Relaxed structures: C6H12N2O8

In C6H12N2O8, every N atom was replaced by P, As or Bi. Each began in the structure of C6H12N2O8, and the atoms and the lattice relaxed within its symmetry.

C6H12P2O8 (P-1), relaxed in rVV10:
{"group": "P-1", "cell": {"a": 6.042, "b": 6.163, "c": 9.242, "alpha": 86.44, "beta": 73.21, "gamma": 63.75}, "sites": [["C", "2i", 0.0044, 0.1083, 0.0358], ["C", "2i", 0.2478, 0.0804, 0.6406], ["C", "2i", 0.4339, 0.1747, 0.6519], ["H", "2i", 0.1564, 0.8103, 0.5076], ["H", "2i", 0.1839, 0.514, 0.2089], ["H", "2i", 0.2532, 0.2063, 0.0742], ["H", "2i", 0.3312, 0.3469, 0.7227], ["H", "2i", 0.4258, 0.9611, 0.2959], ["H", "2i", 0.4813, 0.3238, 0.1428], ["O", "2i", 0.0143, 0.1854, 0.708], ["O", "2i", 0.193, 0.7148, 0.8937], ["O", "2i", 0.2417, 0.0763, 0.0116], ["O", "2i", 0.3026, 0.3407, 0.1782], ["P", "2i", 0.3859, 0.7729, 0.5405]]}

C6H12P2O8 (P-1), relaxed in r2SCAN+D3(BJ):
{"group": "P-1", "cell": {"a": 5.961, "b": 6.067, "c": 9.275, "alpha": 86.9, "beta": 72.68, "gamma": 64.82}, "sites": [["C", "2i", 0.0072, 0.1086, 0.0346], ["C", "2i", 0.2499, 0.0755, 0.6425], ["C", "2i", 0.4384, 0.1741, 0.6505], ["H", "2i", 0.1534, 0.8009, 0.5143], ["H", "2i", 0.1872, 0.5168, 0.2022], ["H", "2i", 0.2582, 0.2053, 0.0723], ["H", "2i", 0.3355, 0.3458, 0.7221], ["H", "2i", 0.4205, 0.9602, 0.2994], ["H", "2i", 0.4822, 0.3264, 0.1412], ["O", "2i", 0.0185, 0.1765, 0.7139], ["O", "2i", 0.188, 0.7128, 0.8967], ["O", "2i", 0.2451, 0.0749, 0.0104], ["O", "2i", 0.3029, 0.3439, 0.1755], ["P", "2i", 0.3856, 0.7703, 0.5405]]}

C6H12As2O8 (P-1), relaxed in rVV10:
{"group": "P-1", "cell": {"a": 6.027, "b": 6.456, "c": 9.262, "alpha": 78.85, "beta": 74.02, "gamma": 63.94}, "sites": [["As", "2i", 0.1687, 0.2372, 0.558], ["C", "2i", 0.1021, 0.8978, 0.0369], ["C", "2i", 0.3544, 0.9122, 0.6581], ["C", "2i", 0.3759, 0.1583, 0.3425], ["H", "2i", 0.0387, 0.8296, 0.4576], ["H", "2i", 0.2173, 0.3171, 0.8658], ["H", "2i", 0.3024, 0.3139, 0.2666], ["H", "2i", 0.3349, 0.5041, 0.7995], ["H", "2i", 0.3461, 0.0147, 0.3172], ["H", "2i", 0.4416, 0.8013, 0.0747], ["O", "2i", 0.0662, 0.7278, 0.1069], ["O", "2i", 0.2356, 0.7924, 0.7167], ["O", "2i", 0.3082, 0.9306, 0.0152], ["O", "2i", 0.3776, 0.338, 0.8307]]}

C6H12As2O8 (P-1), relaxed in r2SCAN+D3(BJ):
{"group": "P-1", "cell": {"a": 5.978, "b": 6.413, "c": 9.254, "alpha": 78.7, "beta": 73.94, "gamma": 63.88}, "sites": [["As", "2i", 0.1715, 0.2356, 0.5569], ["C", "2i", 0.1033, 0.8977, 0.0359], ["C", "2i", 0.3527, 0.9152, 0.657], ["C", "2i", 0.3746, 0.1576, 0.3455], ["H", "2i", 0.0395, 0.8251, 0.4559], ["H", "2i", 0.2191, 0.3161, 0.8667], ["H", "2i", 0.3025, 0.3134, 0.2697], ["H", "2i", 0.334, 0.5038, 0.804], ["H", "2i", 0.3452, 0.0146, 0.3189], ["H", "2i", 0.4431, 0.8014, 0.0709], ["O", "2i", 0.0674, 0.7286, 0.1062], ["O", "2i", 0.2333, 0.7976, 0.7188], ["O", "2i", 0.3097, 0.9299, 0.0121], ["O", "2i", 0.3778, 0.3387, 0.8347]]}

C6H12Bi2O8 (P-1), relaxed in rVV10:
{"group": "P-1", "cell": {"a": 4.791, "b": 7.098, "c": 10.404, "alpha": 76.59, "beta": 80.89, "gamma": 71.08}, "sites": [["Bi", "2i", 0.2795, 0.7777, 0.3867], ["C", "2i", 0.0747, 0.739, 0.6199], ["C", "2i", 0.0943, 0.9012, 0.0421], ["C", "2i", 0.1126, 0.9097, 0.6591], ["H", "2i", 0.032, 0.6439, 0.3582], ["H", "2i", 0.1539, 0.2524, 0.3882], ["H", "2i", 0.1685, 0.6008, 0.0725], ["H", "2i", 0.2073, 0.5897, 0.6694], ["H", "2i", 0.2391, 0.2917, 0.0737], ["H", "2i", 0.441, 0.2901, 0.1816], ["O", "2i", 0.0294, 0.7405, 0.0285], ["O", "2i", 0.2786, 0.9029, 0.1114], ["O", "2i", 0.328, 0.3765, 0.1064], ["O", "2i", 0.3311, 0.9086, 0.7097]]}

C6H12Bi2O8 (P-1), relaxed in r2SCAN+D3(BJ):
{"group": "P-1", "cell": {"a": 4.937, "b": 7.067, "c": 10.15, "alpha": 75.21, "beta": 82.01, "gamma": 70.46}, "sites": [["Bi", "2i", 0.2794, 0.7703, 0.3991], ["C", "2i", 0.0677, 0.7425, 0.6275], ["C", "2i", 0.0963, 0.9185, 0.6634], ["C", "2i", 0.0985, 0.898, 0.0406], ["H", "2i", 0.056, 0.6334, 0.3665], ["H", "2i", 0.1513, 0.2493, 0.3839], ["H", "2i", 0.1796, 0.5976, 0.0662], ["H", "2i", 0.1931, 0.5943, 0.6866], ["H", "2i", 0.2467, 0.2864, 0.0723], ["H", "2i", 0.4597, 0.2822, 0.1749], ["O", "2i", 0.0413, 0.7395, 0.0228], ["O", "2i", 0.2812, 0.8943, 0.111], ["O", "2i", 0.3028, 0.92, 0.7173], ["O", "2i", 0.3325, 0.3715, 0.1029]]}
